Relaxed structures: TaTiMoS6

In TaTiMoS6, every Ti atom was replaced by V, Zr or Hf. Each began in the structure of TaTiMoS6, and the atoms and the lattice relaxed within its symmetry.

TaTiMoS6 (P3m1), relaxed in rVV10:
{"group": "P3m1", "cell": {"a": 3.316, "c": 18.231}, "sites": [["Mo", "1c", "2/3", "1/3", 0.3323], ["S", "1a", 0, 0, 0.5794], ["S", "1a", 0, 0, 0.7539], ["S", "1b", "1/3", "2/3", 0.2477], ["S", "1b", "1/3", "2/3", 0.4168], ["S", "1c", "2/3", "1/3", 0.0853], ["S", "1c", "2/3", "1/3", 0.918], ["Ta", "1b", "1/3", "2/3", 0.6669], ["Ti", "1a", 0, 0, 0.0017]]}

TaVMoS6 (P3m1), spin-polarized, relaxed in r2SCAN+D3(BJ) (doubtful):
{"group": "P3m1", "cell": {"a": 3.228, "c": 18.139}, "sites": [["Mo", "1c", "2/3", "1/3", 0.3311], ["S", "1a", 0, 0, 0.581], ["S", "1a", 0, 0, 0.7555], ["S", "1b", "1/3", "2/3", 0.2466], ["S", "1b", "1/3", "2/3", 0.4156], ["S", "1c", "2/3", "1/3", 0.0818], ["S", "1c", "2/3", "1/3", 0.9205], ["Ta", "1b", "1/3", "2/3", 0.6684], ["V", "1a", 0, 0, 0.0013]]}

TaZrMoS6 (P3m1), relaxed in r2SCAN+D3(BJ):
{"group": "P3m1", "cell": {"a": 3.347, "c": 18.289}, "sites": [["Mo", "1c", "2/3", "1/3", 0.335], ["S", "1a", 0, 0, 0.5791], ["S", "1a", 0, 0, 0.7478], ["S", "1b", "1/3", "2/3", 0.253], ["S", "1b", "1/3", "2/3", 0.4168], ["S", "1c", "2/3", "1/3", 0.091], ["S", "1c", "2/3", "1/3", 0.9135], ["Ta", "1b", "1/3", "2/3", 0.6636], ["Zr", "1a", 0, 0, 0.0022]]}

TaHfMoS6 (P3m1), relaxed in r2SCAN+D3(BJ):
{"group": "P3m1", "cell": {"a": 3.338, "c": 18.308}, "sites": [["Hf", "1a", 0, 0, 0.0022], ["Mo", "1c", "2/3", "1/3", 0.3349], ["S", "1a", 0, 0, 0.5791], ["S", "1a", 0, 0, 0.7479], ["S", "1b", "1/3", "2/3", 0.2529], ["S", "1b", "1/3", "2/3", 0.4168], ["S", "1c", "2/3", "1/3", 0.0897], ["S", "1c", "2/3", "1/3", 0.9147], ["Ta", "1b", "1/3", "2/3", 0.6637]]}

TaHfMoS6 (P3m1), held on the lattice of TaTiMoS6, relaxed in rVV10:
{"group": "P3m1", "cell": {"a": 3.316, "c": 18.231}, "sites": [["Hf", "1a", 0, 0, 0.002], ["Mo", "1c", "2/3", "1/3", 0.3345], ["S", "1a", 0, 0, 0.577], ["S", "1a", 0, 0, 0.7511], ["S", "1b", "1/3", "2/3", 0.25], ["S", "1b", "1/3", "2/3", 0.4189], ["S", "1c", "2/3", "1/3", 0.092], ["S", "1c", "2/3", "1/3", 0.9121], ["Ta", "1b", "1/3", "2/3", 0.6643]]}

TaHfMoS6 (P3m1), held on the lattice of TaTiMoS6, relaxed in r2SCAN+D3(BJ):
{"group": "P3m1", "cell": {"a": 3.272, "c": 18.142}, "sites": [["Hf", "1a", 0, 0, 0.0021], ["Mo", "1c", "2/3", "1/3", 0.3346], ["S", "1a", 0, 0, 0.5777], ["S", "1a", 0, 0, 0.7501], ["S", "1b", "1/3", "2/3", 0.251], ["S", "1b", "1/3", "2/3", 0.4182], ["S", "1c", "2/3", "1/3", 0.0913], ["S", "1c", "2/3", "1/3", 0.913], ["Ta", "1b", "1/3", "2/3", 0.6641]]}
